Relaxed structures from a DFT study of Er on Sn's site in SnO2 (P42/mnm)

They can include metastable forms, forms that only their symmetry keeps from distorting, and reference structures, such as a clean host or a free molecule. Many lattices were held, and may come from another functional.

A supercell with the defect (1 Er, 48 O and 23 Sn atoms, charge -1), relaxed in r2SCAN:
72
Lattice="9.5296 0 0 0 9.5296 0 0 0 9.6208" pbc="T T T"
Er 0.001 -0.001 0
Sn 4.765 0 0
O 1.53 1.531 0
O 6.229 1.453 0
O 3.339 3.339 0
O 8.076 3.3 0
Sn 0 4.765 0
Sn 4.765 4.765 0
O 1.453 6.23 0
O 6.191 6.191 0
O 7.999 7.999 0
O 3.3 8.077 0
O 3.851 0.931 1.608
Sn 2.399 2.399 1.601
Sn 7.147 2.383 1.619
O 5.691 3.838 1.609
O 0.931 3.851 1.608
O 3.838 5.691 1.609
O 8.599 5.679 1.608
Sn 2.383 7.146 1.619
Sn 7.13 7.131 1.601
O 5.678 8.599 1.608
O 8.566 0.964 1.716
O 0.964 8.565 1.717
Sn 0 0 3.216
Sn 4.765 0 3.21
O 1.468 1.468 3.207
O 6.182 1.485 3.223
O 3.312 3.312 3.213
O 8.044 3.348 3.223
Sn 0 4.765 3.21
Sn 4.765 4.765 3.21
O 1.485 6.182 3.224
O 6.218 6.218 3.213
O 3.348 8.044 3.224
O 8.061 8.061 3.207
O 3.824 0.913 4.81
O 8.6 0.929 4.81
Sn 2.378 2.378 4.811
Sn 7.145 2.385 4.81
O 0.913 3.824 4.811
O 5.686 3.844 4.811
O 3.844 5.686 4.81
O 8.617 5.705 4.81
Sn 2.385 7.145 4.81
Sn 7.152 7.152 4.81
O 0.929 8.601 4.81
O 5.706 8.617 4.811
Sn 0 0 6.405
Sn 4.765 0 6.411
O 1.468 1.469 6.414
O 6.182 1.485 6.397
O 3.312 3.312 6.408
O 8.044 3.348 6.397
Sn 0 4.765 6.411
Sn 4.765 4.765 6.411
O 1.485 6.182 6.397
O 6.218 6.218 6.408
O 3.348 8.044 6.397
O 8.061 8.061 6.414
O 8.565 0.964 7.904
O 0.964 8.566 7.904
O 3.851 0.931 8.013
Sn 2.399 2.399 8.02
Sn 7.147 2.383 8.002
O 5.691 3.838 8.011
O 0.931 3.851 8.014
O 3.838 5.691 8.012
O 8.599 5.679 8.013
Sn 2.383 7.147 8.002
Sn 7.13 7.131 8.02
O 5.678 8.598 8.014

A supercell with the defect (1 Er, 128 O and 63 Sn atoms, charge -1), relaxed in r2SCAN:
192
Lattice="-9.5296 -9.5296 0 9.5296 -9.5296 0 0 -9.5296 12.8278" pbc="T T T"
O -1.453 -15.76 0
Sn 0.001 -14.303 0
O -3.307 -12.838 0
O 1.455 -12.836 0
O -6.231 -10.983 0
O -1.456 -10.985 0
O 3.306 -10.984 0
Sn -4.773 -9.529 0
Sn 0 -9.53 0
Sn 4.773 -9.53 0
O -3.306 -8.075 0
O 1.456 -8.074 0
O 6.23 -8.076 0
O -7.998 -7.998 0
O -6.191 -6.19 0
O -1.455 -6.223 0
O 3.307 -6.221 0
Sn -4.765 -4.765 0
Sn -0.001 -4.756 0
Sn 4.765 -4.765 0
O -3.339 -3.339 0
O 1.453 -3.299 0
O -1.532 -1.532 0
Er 0 0 0
Sn -2.381 -16.678 1.621
Sn 2.399 -16.66 1.602
O -3.841 -15.219 1.603
O 0.931 -15.203 1.613
O -5.689 -13.37 1.603
O -0.926 -13.365 1.6
O 3.836 -13.366 1.613
Sn -7.149 -11.91 1.621
Sn -2.383 -11.912 1.603
Sn 2.384 -11.913 1.603
Sn 7.131 -11.928 1.603
O -3.835 -10.456 1.6
O 0.925 -10.455 1.602
O 5.673 -10.461 1.613
O -5.673 -8.598 1.613
O -0.925 -8.604 1.602
O 3.835 -8.603 1.6
Sn -2.384 -7.146 1.603
Sn 2.383 -7.147 1.603
O -3.836 -5.694 1.613
O 0.926 -5.694 1.6
O -0.931 -3.856 1.613
O -0.963 -18.097 1.725
O -8.568 -10.492 1.725
Sn 0 -19.059 3.227
O -3.351 -17.572 3.228
O 1.469 -17.59 3.214
O -1.487 -15.708 3.228
O 3.314 -15.745 3.213
Sn -4.765 -14.294 3.21
Sn -0.005 -14.29 3.209
Sn 4.765 -14.294 3.207
O -8.042 -12.88 3.228
O -3.307 -12.837 3.209
O 1.452 -12.831 3.208
O 6.216 -12.843 3.213
O -6.179 -11.016 3.228
O -1.457 -10.986 3.206
O 3.301 -10.982 3.208
O 8.061 -10.998 3.215
Sn -4.76 -9.534 3.209
Sn 0 -9.53 3.203
Sn 4.76 -9.525 3.209
O -3.301 -8.078 3.208
O 1.457 -8.073 3.206
O -1.452 -6.228 3.209
O 3.307 -6.222 3.209
Sn 0.004 -4.769 3.209
O 0.928 -19.987 4.835
O -0.928 -18.131 4.835
O 3.843 -18.134 4.812
Sn -2.385 -16.675 4.815
Sn 2.38 -16.679 4.809
O -3.843 -15.216 4.819
O 0.924 -15.216 4.812
O 5.691 -15.221 4.81
O -5.686 -13.372 4.819
O -0.919 -13.357 4.816
O 3.839 -13.368 4.81
O 8.605 -13.373 4.812
Sn -7.145 -11.914 4.815
Sn -2.382 -11.912 4.812
Sn 2.382 -11.912 4.809
Sn 7.149 -11.91 4.809
O 0.925 -10.455 4.804
O 5.686 -10.454 4.812
O -3.828 -10.449 4.816
O -0.925 -8.604 4.804
O 3.828 -8.61 4.816
Sn -2.382 -7.147 4.809
Sn 2.382 -7.147 4.812
O 0.919 -5.702 4.816
O -1.458 -20.516 6.417
Sn 0 -19.059 6.423
O -3.312 -17.598 6.418
O 1.457 -17.602 6.417
O 6.218 -17.599 6.41
O -6.223 -15.752 6.417
O 3.306 -15.752 6.411
O -1.461 -15.747 6.418
O 8.069 -15.747 6.41
Sn -4.765 -14.294 6.417
Sn 0 -14.294 6.414
Sn 4.765 -14.295 6.41
O -8.069 -12.842 6.418
O -3.306 -12.837 6.417
O 1.461 -12.841 6.41
O 6.223 -12.837 6.411
O -6.218 -10.99 6.418
O -1.458 -10.987 6.411
O 3.312 -10.99 6.41
Sn -4.765 -9.53 6.414
Sn 0 -9.53 6.404
Sn 4.765 -9.53 6.414
O 1.458 -8.073 6.411
Sn 0 -4.765 6.414
O -0.919 -22.887 8.012
Sn -2.382 -21.441 8.016
Sn 2.382 -21.441 8.019
O -3.828 -19.978 8.012
O 0.925 -19.984 8.024
O -5.686 -18.135 8.016
O -0.925 -18.134 8.024
O 3.828 -18.14 8.012
Sn -7.149 -16.679 8.018
Sn -2.382 -16.677 8.019
Sn 2.382 -16.677 8.016
Sn 7.145 -16.675 8.013
O -8.605 -15.216 8.016
O -3.839 -15.22 8.018
O 0.919 -15.231 8.012
O 5.686 -15.216 8.009
O -5.691 -13.368 8.018
O -0.924 -13.373 8.016
O 3.843 -13.373 8.009
Sn -2.381 -11.91 8.018
Sn 2.385 -11.914 8.013
O -3.844 -10.454 8.016
O 0.928 -10.458 7.993
O -0.928 -8.601 7.993
Sn -0.005 -23.819 9.618
O -3.307 -22.366 9.619
O 1.452 -22.361 9.619
O -1.457 -20.516 9.622
O 3.301 -20.511 9.619
Sn -4.76 -19.064 9.618
Sn 0 -19.059 9.625
Sn 4.76 -19.055 9.619
O -8.061 -17.591 9.613
O -3.301 -17.607 9.619
O 1.457 -17.602 9.622
O 6.179 -17.572 9.6
O -1.452 -15.757 9.619
O 3.307 -15.752 9.619
O -6.216 -15.745 9.614
O 8.042 -15.708 9.6
Sn -4.765 -14.294 9.62
Sn 0.005 -14.299 9.618
Sn 4.765 -14.295 9.617
O 1.487 -12.88 9.6
O -3.314 -12.843 9.615
O -1.469 -10.998 9.613
O 3.351 -11.017 9.6
Sn 0 -9.53 9.601
O 8.568 -18.097 11.102
O 0.963 -10.492 11.102
O 0.931 -24.733 11.215
O -0.926 -22.894 11.227
O 3.836 -22.895 11.215
Sn -2.383 -21.442 11.225
Sn 2.384 -21.443 11.224
O -3.835 -19.985 11.227
O 0.925 -19.985 11.226
O 5.673 -19.99 11.215
O -5.673 -18.128 11.215
O -0.925 -18.133 11.226
O 3.835 -18.133 11.227
Sn -7.131 -16.66 11.225
Sn -2.384 -16.675 11.225
Sn 2.383 -16.676 11.225
Sn 7.149 -16.678 11.207
O -3.836 -15.223 11.215
O 0.926 -15.224 11.228
O 5.689 -15.219 11.225
O -0.931 -13.386 11.215
O 3.841 -13.37 11.224
Sn -2.399 -11.929 11.225
Sn 2.381 -11.91 11.207

A supercell with the defect (1 Er, 48 O and 23 Sn atoms, charge -1), relaxed in HSE06:
72
Lattice="9.5124 0 0 0 9.5124 0 0 0 9.5805" pbc="T T T"
Er 0 0 0
Sn 4.756 0 0
O 1.531 1.531 0
O 6.219 1.451 0
O 3.333 3.333 0
O 8.061 3.293 0
Sn 0 4.756 0
Sn 4.756 4.756 0
O 1.451 6.219 0
O 6.179 6.179 0
O 7.982 7.982 0
O 3.293 8.061 0
O 3.845 0.929 1.601
Sn 2.395 2.396 1.595
Sn 7.134 2.378 1.613
O 0.929 3.846 1.601
O 5.68 3.832 1.603
O 3.832 5.68 1.603
O 8.584 5.667 1.601
Sn 2.378 7.134 1.613
Sn 7.117 7.117 1.595
O 5.667 8.584 1.601
O 8.549 0.963 1.713
O 0.963 8.549 1.713
Sn 0 0 3.203
Sn 4.756 0 3.197
O 1.467 1.467 3.193
O 6.173 1.482 3.21
O 3.305 3.305 3.199
O 8.03 3.34 3.21
Sn 0 4.756 3.197
Sn 4.756 4.756 3.196
O 1.482 6.173 3.21
O 6.207 6.207 3.199
O 3.34 8.031 3.21
O 8.045 8.045 3.193
O 3.819 0.911 4.79
O 8.586 0.926 4.79
Sn 2.373 2.374 4.79
Sn 7.132 2.38 4.79
O 0.911 3.82 4.79
O 5.675 3.838 4.79
O 3.838 5.675 4.79
O 8.601 5.693 4.79
Sn 2.38 7.132 4.79
Sn 7.139 7.139 4.79
O 0.926 8.586 4.79
O 5.693 8.601 4.79
Sn 0 0 6.378
Sn 4.756 0 6.384
O 1.467 1.468 6.387
O 6.173 1.482 6.37
O 3.305 3.305 6.381
O 8.031 3.34 6.37
Sn 0 4.756 6.384
Sn 4.756 4.756 6.384
O 1.482 6.173 6.37
O 6.207 6.207 6.381
O 3.34 8.03 6.37
O 8.045 8.045 6.387
O 8.549 0.963 7.868
O 0.963 8.55 7.868
O 3.846 0.929 7.98
Sn 2.395 2.395 7.986
Sn 7.134 2.378 7.968
O 0.929 3.846 7.98
O 5.68 3.832 7.977
O 3.832 5.68 7.977
O 8.584 5.667 7.98
Sn 2.378 7.134 7.968
Sn 7.117 7.117 7.986
O 5.667 8.584 7.98

A supercell with the defect (1 Er, 48 O and 23 Sn atoms, charge -1), relaxed in PBEsol:
72
Lattice="9.5435 0 0 0 9.5435 0 0 0 9.6478" pbc="T T T"
Er 0 0 0
Sn 4.772 0 0
O 1.53 1.53 0
O 6.242 1.456 0
O 3.342 3.342 0
O 8.087 3.302 0
Sn 0 4.772 0
Sn 4.772 4.772 0
O 1.456 6.242 0
O 6.201 6.201 0
O 8.013 8.013 0
O 3.302 8.087 0
O 3.857 0.93 1.612
Sn 2.402 2.403 1.604
Sn 7.159 2.385 1.624
O 5.698 3.845 1.613
O 0.93 3.858 1.612
O 3.845 5.698 1.614
O 8.613 5.686 1.612
Sn 7.141 7.141 1.604
Sn 2.385 7.159 1.624
O 5.686 8.614 1.612
O 8.583 0.961 1.713
O 0.961 8.582 1.714
Sn 0 0 3.224
Sn 4.772 0 3.219
O 1.472 1.472 3.214
O 6.192 1.49 3.232
O 3.315 3.314 3.221
O 8.053 3.352 3.232
Sn 0 4.772 3.219
Sn 4.772 4.772 3.218
O 1.49 6.192 3.232
O 6.229 6.229 3.221
O 3.352 8.053 3.232
O 8.072 8.072 3.214
O 3.83 0.911 4.824
O 8.615 0.929 4.824
Sn 2.381 2.381 4.824
Sn 7.155 2.388 4.824
O 0.911 3.83 4.824
O 5.692 3.851 4.824
O 3.851 5.692 4.824
O 8.633 5.714 4.824
Sn 2.388 7.155 4.824
Sn 7.163 7.163 4.824
O 0.929 8.615 4.824
O 5.714 8.633 4.824
Sn 0 0 6.424
Sn 4.772 0 6.429
O 1.472 1.472 6.434
O 6.192 1.49 6.416
O 3.314 3.315 6.426
O 8.053 3.352 6.416
Sn 0 4.772 6.429
Sn 4.772 4.772 6.43
O 1.49 6.192 6.416
O 6.229 6.229 6.426
O 3.352 8.053 6.416
O 8.072 8.072 6.434
O 8.582 0.961 7.934
O 0.961 8.583 7.935
O 3.857 0.93 8.036
Sn 2.403 2.403 8.044
Sn 7.159 2.385 8.024
O 5.698 3.845 8.034
O 0.93 3.857 8.036
O 3.845 5.698 8.035
O 8.613 5.686 8.036
Sn 7.141 7.141 8.044
Sn 2.385 7.159 8.024
O 5.686 8.613 8.036
